Relaxed structures: C

A second layer was laid on a sheet of pure C, in different stackings. The atoms and the in-plane lattice relaxed, and the threefold axis kept the layers from sliding.

A sheet of C, relaxed in rVV10 (VASP):
2
Lattice="2.471 0 0 -1.2355 2.14 0 0 0 13.0009" pbc="T T F"
C 0 0.713 6.5
C 1.236 1.427 6.5

A sheet of C, two layers, parallel, C over C, relaxed in rVV10 (VASP):
4
Lattice="2.4708 0 0 -1.2354 2.1398 0 0 0 16.4" pbc="T T F"
C 0 0 6.402
C 1.235 0.713 6.402
C 0 0 9.998
C 1.235 0.713 9.998

A sheet of C, two layers, parallel, C over a hollow, relaxed in rVV10 (VASP):
4
Lattice="2.4711 0 0 -1.2356 2.1401 0 0 0 16.4" pbc="T T F"
C 0 0 6.493
C 1.236 0.713 6.493
C 1.236 0.713 9.907
C 0 1.427 9.907
